Relaxed structures: BaTiO3

A uniaxial stress strained BaTiO3 along [001]. Positive strain is tensile. The atoms and the rest of the lattice relaxed, so that the only stress is the imposed one.

BaTiO3 (Pm-3m), -2% uniaxial strain along [001], relaxed in LDA (VASP):
{"group": "P4/mmm", "cell": {"a": 3.973, "c": 3.873}, "sites": [["Ba", "1d", 0.5, 0.5, 0.5], ["O", "1b", 0, 0, 0.5], ["O", "2f", 0, 0.5, 0], ["Ti", "1a", 0, 0, 0]]}

BaTiO3 (Pm-3m), -1% uniaxial strain along [001], relaxed in LDA (VASP):
{"group": "P4/mmm", "cell": {"a": 3.962, "c": 3.912}, "sites": [["Ba", "1d", 0.5, 0.5, 0.5], ["O", "1b", 0, 0, 0.5], ["O", "2f", 0, 0.5, 0], ["Ti", "1a", 0, 0, 0]]}

BaTiO3 (Pm-3m), +1% uniaxial strain along [001], relaxed in LDA (VASP):
{"group": "P4/mmm", "cell": {"a": 3.942, "c": 3.991}, "sites": [["Ba", "1d", 0.5, 0.5, 0.5], ["O", "1b", 0, 0, 0.5], ["O", "2f", 0, 0.5, 0], ["Ti", "1a", 0, 0, 0]]}

BaTiO3 (Pm-3m), +2% uniaxial strain along [001], relaxed in LDA (VASP):
{"group": "P4/mmm", "cell": {"a": 3.933, "c": 4.031}, "sites": [["Ba", "1d", 0.5, 0.5, 0.5], ["O", "1b", 0, 0, 0.5], ["O", "2f", 0, 0.5, 0], ["Ti", "1a", 0, 0, 0]]}

BaTiO3 (Pm-3m), +2% uniaxial strain along [001], other dimensions held, relaxed in LDA (VASP):
{"group": "P4/mmm", "cell": {"a": 3.952, "c": 4.031}, "sites": [["Ba", "1d", 0.5, 0.5, 0.5], ["O", "1b", 0, 0, 0.5], ["O", "2f", 0, 0.5, 0], ["Ti", "1a", 0, 0, 0]]}
